Crystal record: HfMo2CrN4 (P3m1)

The starting structure is that of MoN (P6_3/mmc), with 1/4 of the Mo replaced by Hf and 1/4 of the Mo replaced by Cr in one ordered arrangement.

Method
The geometry is from r2SCAN (VASP, 520 eV cutoff) under symmetry constraints. Values from PBEsol (VASP) follow a separate relaxation.

Computing times, on virtual CPUs of a shared Intel Xeon server
Method | k-points | One run
r2SCAN (VASP) | 14×14×3 | not given
PBEsol (VASP) | 14×14×3 | not given
v2-sregTM (VASP) | 14×14×3 | not given
SCAN (VASP) | 14×14×3 | not given
HSE06 (VASP) | 8×8×2 | not given
PBEsol+DMFT (w2dynamics) | 18×18×4 | 28 min on 8 CPUs
One run is the wall time to compute the 8-atom cell from scratch, at fixed geometry with those k-points, plus any analysis of its bands, orbitals and charges, which differs between methods. DMFT's k-points and times are for primitive cells, which can have fewer atoms, and one run covers its bands and all the iterations of its loop.

A machine-learned potential finds that this structure, once disturbed, distorts and gains at least 9 meV per atom. r2SCAN tends to overstate a metal's moments. Optical values are for the mean permittivity over polarisations, from direct transitions, broadened by 0.1 eV or more, and lack excitons, local fields and phonons. They have a k-mesh of their own (20×20×4), which can leave them a few per cent off. Free electrons have Gaussian fillings of 0.2 eV here, and an assumed damping of 0.1 eV. In tests on known metals, the reflectance of orange or red light was typically 5 points off, but up to 30 in coloured ones such as copper and gold. Where d or f shells are partly filled, semilocal DFT can put their empty levels several eV too low, or make an insulator a metal, and the spectrum is then far off. The spins were started parallel, and another order may lie lower.

Structure
The crystal is trigonal (P3m1). Its primitive cell in JSON:
{"lattice_angstrom": [[2.9381, 0.0, 0.0], [-1.4691, 2.5445, 0.0], [0.0, 0.0, 10.9734]], "species": ["N", "N", "N", "N", "Cr", "Mo", "Mo", "Hf"], "fractional": [[0.6667, 0.3333, 0.1265], [0.3333, 0.6667, 0.3912], [0.6667, 0.3333, 0.6147], [0.3333, 0.6667, 0.8687], [0.0, 0.0, 0.504], [0.0, 0.0, 0.9953], [0.0, 0.0, 0.7416], [0.0, 0.0, 0.258]]}

Stability
At 0 K, the machine-learned potential MACE-MPA-0 finds it unstable, with imaginary vibration in a supercell of 32 atoms (down to 121i cm⁻¹).

Properties
Property | Method and value
Formation energy (eV/atom) | r2SCAN gives −0.793, PBEsol gives −0.819
Spin moment per atom (μB) | r2SCAN gives 0.33, PBEsol gives 0.17
Volume per atom (Å³) | r2SCAN gives 10.25, PBEsol gives 9.83
Reflectance at 589 nm (%) | r2SCAN gives 62.1, PBEsol gives 63.2

It has no band gap in r2SCAN. SCAN in the program VASP disagrees on the spin moment per atom, giving 0.00 μB. Dynamical mean-field theory (PBEsol+DMFT in w2dynamics; U = 5.7 eV and J = 0.7 eV on Cr d; U = 3.7 eV and J = 0.53 eV on Mo d; a static U of 6 eV on N p) describes the paramagnet at 600 K. Such results depend on U and J, and some true Mott insulators stay metals. The paramagnet is a bad metal, in which d electrons of Cr scatter too strongly to form quasiparticles, so it has no mass enhancement. It has unscreened d moments of up to 2.4 μB.